Relaxed structures: BaSrHfZrO6

Hydrostatic pressure was applied to BaSrHfZrO6. The atoms and the lattice relaxed at each pressure.

BaSrHfZrO6 (P2/m), unstable to distortion according to a learned potential, relaxed in r2SCAN (our DFT code):
{"group": "P2/m", "cell": {"a": 5.859, "b": 4.177, "c": 5.862, "beta": 90.33}, "sites": [["Ba", "1b", 0, 0.5, 0], ["Hf", "1c", 0, 0, 0.5], ["O", "1e", 0.5, 0.5, 0], ["O", "1f", 0, 0.5, 0.5], ["O", "2m", 0.2211, 0, 0.777], ["O", "2m", 0.283, 0, 0.2851], ["Sr", "1h", 0.5, 0.5, 0.5], ["Zr", "1d", 0.5, 0, 0]]}

BaSrHfZrO6 (P2/m), unstable to distortion according to a learned potential, relaxed in SCAN (VASP):
{"group": "P2/m", "cell": {"a": 5.842, "b": 4.161, "c": 5.846, "beta": 90.3}, "sites": [["Ba", "1b", 0, 0.5, 0], ["Hf", "1c", 0, 0, 0.5], ["O", "1e", 0.5, 0.5, 0], ["O", "1f", 0, 0.5, 0.5], ["O", "2m", 0.2231, 0, 0.7733], ["O", "2m", 0.2793, 0, 0.283], ["Sr", "1h", 0.5, 0.5, 0.5], ["Zr", "1d", 0.5, 0, 0]]}

BaSrHfZrO6 (P2/m), unstable to distortion according to a learned potential, relaxed in RPBE (SIESTA):
{"group": "P2/m", "cell": {"a": 5.955, "b": 4.229, "c": 5.958, "beta": 90.27}, "sites": [["Ba", "1b", 0, 0.5, 0], ["Hf", "1c", 0, 0, 0.5], ["O", "1e", 0.5, 0.5, 0], ["O", "1f", 0, 0.5, 0.5], ["O", "2m", 0.2293, 0, 0.7688], ["O", "2m", 0.2745, 0, 0.2765], ["Sr", "1h", 0.5, 0.5, 0.5], ["Zr", "1d", 0.5, 0, 0]]}

BaSrHfZrO6 (P2/m), at 2 GPa, relaxed in r2SCAN (our DFT code):
{"group": "P2/m", "cell": {"a": 5.832, "b": 4.164, "c": 5.835, "beta": 90.33}, "sites": [["Ba", "1b", 0, 0.5, 0], ["Hf", "1c", 0, 0, 0.5], ["O", "1e", 0.5, 0.5, 0], ["O", "1f", 0, 0.5, 0.5], ["O", "2m", 0.2192, 0, 0.7789], ["O", "2m", 0.2852, 0, 0.2873], ["Sr", "1h", 0.5, 0.5, 0.5], ["Zr", "1d", 0.5, 0, 0]]}

BaSrHfZrO6 (P2/m), at 2 GPa, relaxed in PBE (our DFT code):
{"group": "P2/m", "cell": {"a": 5.864, "b": 4.191, "c": 5.866, "beta": 90.34}, "sites": [["Ba", "1b", 0, 0.5, 0], ["Hf", "1c", 0, 0, 0.5], ["O", "1e", 0.5, 0.5, 0], ["O", "1f", 0, 0.5, 0.5], ["O", "2m", 0.2165, 0, 0.7822], ["O", "2m", 0.288, 0, 0.2895], ["Sr", "1h", 0.5, 0.5, 0.5], ["Zr", "1d", 0.5, 0, 0]]}

BaSrHfZrO6 (P2/m), at 2 GPa, relaxed in SCAN (VASP):
{"group": "P2/m", "cell": {"a": 5.819, "b": 4.147, "c": 5.823, "beta": 90.31}, "sites": [["Ba", "1b", 0, 0.5, 0], ["Hf", "1c", 0, 0, 0.5], ["O", "1e", 0.5, 0.5, 0], ["O", "1f", 0, 0.5, 0.5], ["O", "2m", 0.2216, 0, 0.7749], ["O", "2m", 0.281, 0, 0.2847], ["Sr", "1h", 0.5, 0.5, 0.5], ["Zr", "1d", 0.5, 0, 0]]}

BaSrHfZrO6 (P2/m), at 2 GPa, relaxed in RPBE (SIESTA):
{"group": "P2/m", "cell": {"a": 5.926, "b": 4.211, "c": 5.928, "beta": 90.26}, "sites": [["Ba", "1b", 0, 0.5, 0], ["Hf", "1c", 0, 0, 0.5], ["O", "1e", 0.5, 0.5, 0], ["O", "1f", 0, 0.5, 0.5], ["O", "2m", 0.2278, 0, 0.7703], ["O", "2m", 0.2762, 0, 0.2782], ["Sr", "1h", 0.5, 0.5, 0.5], ["Zr", "1d", 0.5, 0, 0]]}

BaSrHfZrO6 (P2/m), at 4 GPa, relaxed in r2SCAN (our DFT code):
{"group": "P2/m", "cell": {"a": 5.807, "b": 4.152, "c": 5.81, "beta": 90.33}, "sites": [["Ba", "1b", 0, 0.5, 0], ["Hf", "1c", 0, 0, 0.5], ["O", "1e", 0.5, 0.5, 0], ["O", "1f", 0, 0.5, 0.5], ["O", "2m", 0.2174, 0, 0.7808], ["O", "2m", 0.2872, 0, 0.2893], ["Sr", "1h", 0.5, 0.5, 0.5], ["Zr", "1d", 0.5, 0, 0]]}

BaSrHfZrO6 (P2/m), at 4 GPa, relaxed in PBE (our DFT code):
{"group": "P2/m", "cell": {"a": 5.836, "b": 4.178, "c": 5.838, "beta": 90.34}, "sites": [["Ba", "1b", 0, 0.5, 0], ["Hf", "1c", 0, 0, 0.5], ["O", "1e", 0.5, 0.5, 0], ["O", "1f", 0, 0.5, 0.5], ["O", "2m", 0.2147, 0, 0.784], ["O", "2m", 0.2901, 0, 0.2916], ["Sr", "1h", 0.5, 0.5, 0.5], ["Zr", "1d", 0.5, 0, 0]]}

BaSrHfZrO6 (P2/m), at 4 GPa, relaxed in SCAN (VASP):
{"group": "P2/m", "cell": {"a": 5.793, "b": 4.136, "c": 5.797, "beta": 90.31}, "sites": [["Ba", "1b", 0, 0.5, 0], ["Hf", "1c", 0, 0, 0.5], ["O", "1e", 0.5, 0.5, 0], ["O", "1f", 0, 0.5, 0.5], ["O", "2m", 0.2191, 0, 0.7774], ["O", "2m", 0.2837, 0, 0.2873], ["Sr", "1h", 0.5, 0.5, 0.5], ["Zr", "1d", 0.5, 0, 0]]}

BaSrHfZrO6 (P2/m), at 4 GPa, relaxed in RPBE (SIESTA):
{"group": "P2/m", "cell": {"a": 5.897, "b": 4.194, "c": 5.9, "beta": 90.27}, "sites": [["Ba", "1b", 0, 0.5, 0], ["Hf", "1c", 0, 0, 0.5], ["O", "1e", 0.5, 0.5, 0], ["O", "1f", 0, 0.5, 0.5], ["O", "2m", 0.2257, 0, 0.7725], ["O", "2m", 0.2786, 0, 0.2806], ["Sr", "1h", 0.5, 0.5, 0.5], ["Zr", "1d", 0.5, 0, 0]]}

BaSrHfZrO6 (P2/m), at 6 GPa, relaxed in r2SCAN (our DFT code):
{"group": "P2/m", "cell": {"a": 5.782, "b": 4.141, "c": 5.785, "beta": 90.33}, "sites": [["Ba", "1b", 0, 0.5, 0], ["Hf", "1c", 0, 0, 0.5], ["O", "1e", 0.5, 0.5, 0], ["O", "1f", 0, 0.5, 0.5], ["O", "2m", 0.2157, 0, 0.7825], ["O", "2m", 0.2892, 0, 0.2912], ["Sr", "1h", 0.5, 0.5, 0.5], ["Zr", "1d", 0.5, 0, 0]]}

BaSrHfZrO6 (P2/m), at 6 GPa, relaxed in PBE (our DFT code):
{"group": "P2/m", "cell": {"a": 5.809, "b": 4.166, "c": 5.812, "beta": 90.33}, "sites": [["Ba", "1b", 0, 0.5, 0], ["Hf", "1c", 0, 0, 0.5], ["O", "1e", 0.5, 0.5, 0], ["O", "1f", 0, 0.5, 0.5], ["O", "2m", 0.213, 0, 0.7857], ["O", "2m", 0.2919, 0, 0.2934], ["Sr", "1h", 0.5, 0.5, 0.5], ["Zr", "1d", 0.5, 0, 0]]}

BaSrHfZrO6 (P2/m), at 6 GPa, relaxed in SCAN (VASP):
{"group": "P2/m", "cell": {"a": 5.769, "b": 4.126, "c": 5.773, "beta": 90.31}, "sites": [["Ba", "1b", 0, 0.5, 0], ["Hf", "1c", 0, 0, 0.5], ["O", "1e", 0.5, 0.5, 0], ["O", "1f", 0, 0.5, 0.5], ["O", "2m", 0.2171, 0, 0.7794], ["O", "2m", 0.2859, 0, 0.2895], ["Sr", "1h", 0.5, 0.5, 0.5], ["Zr", "1d", 0.5, 0, 0]]}

BaSrHfZrO6 (P2/m), at 6 GPa, relaxed in RPBE (SIESTA):
{"group": "P2/m", "cell": {"a": 5.87, "b": 4.181, "c": 5.873, "beta": 90.26}, "sites": [["Ba", "1b", 0, 0.5, 0], ["Hf", "1c", 0, 0, 0.5], ["O", "1e", 0.5, 0.5, 0], ["O", "1f", 0, 0.5, 0.5], ["O", "2m", 0.2237, 0, 0.7746], ["O", "2m", 0.2809, 0, 0.2829], ["Sr", "1h", 0.5, 0.5, 0.5], ["Zr", "1d", 0.5, 0, 0]]}

BaSrHfZrO6 (P2/m), at 8 GPa, relaxed in r2SCAN (our DFT code):
{"group": "P2/m", "cell": {"a": 5.759, "b": 4.131, "c": 5.762, "beta": 90.32}, "sites": [["Ba", "1b", 0, 0.5, 0], ["Hf", "1c", 0, 0, 0.5], ["O", "1e", 0.5, 0.5, 0], ["O", "1f", 0, 0.5, 0.5], ["O", "2m", 0.2141, 0, 0.7841], ["O", "2m", 0.2909, 0, 0.2929], ["Sr", "1h", 0.5, 0.5, 0.5], ["Zr", "1d", 0.5, 0, 0]]}

BaSrHfZrO6 (P2/m), at 8 GPa, relaxed in PBE (our DFT code):
{"group": "P2/m", "cell": {"a": 5.784, "b": 4.155, "c": 5.786, "beta": 90.33}, "sites": [["Ba", "1b", 0, 0.5, 0], ["Hf", "1c", 0, 0, 0.5], ["O", "1e", 0.5, 0.5, 0], ["O", "1f", 0, 0.5, 0.5], ["O", "2m", 0.2113, 0, 0.7874], ["O", "2m", 0.2939, 0, 0.2953], ["Sr", "1h", 0.5, 0.5, 0.5], ["Zr", "1d", 0.5, 0, 0]]}

BaSrHfZrO6 (P2/m), at 8 GPa, relaxed in SCAN (VASP):
{"group": "P2/m", "cell": {"a": 5.746, "b": 4.115, "c": 5.75, "beta": 90.31}, "sites": [["Ba", "1b", 0, 0.5, 0], ["Hf", "1c", 0, 0, 0.5], ["O", "1e", 0.5, 0.5, 0], ["O", "1f", 0, 0.5, 0.5], ["O", "2m", 0.2155, 0, 0.781], ["O", "2m", 0.2877, 0, 0.2913], ["Sr", "1h", 0.5, 0.5, 0.5], ["Zr", "1d", 0.5, 0, 0]]}

BaSrHfZrO6 (P2/m), at 8 GPa, relaxed in RPBE (SIESTA):
{"group": "P2/m", "cell": {"a": 5.844, "b": 4.168, "c": 5.846, "beta": 90.28}, "sites": [["Ba", "1b", 0, 0.5, 0], ["Hf", "1c", 0, 0, 0.5], ["O", "1e", 0.5, 0.5, 0], ["O", "1f", 0, 0.5, 0.5], ["O", "2m", 0.2215, 0, 0.7768], ["O", "2m", 0.2833, 0, 0.2853], ["Sr", "1h", 0.5, 0.5, 0.5], ["Zr", "1d", 0.5, 0, 0]]}
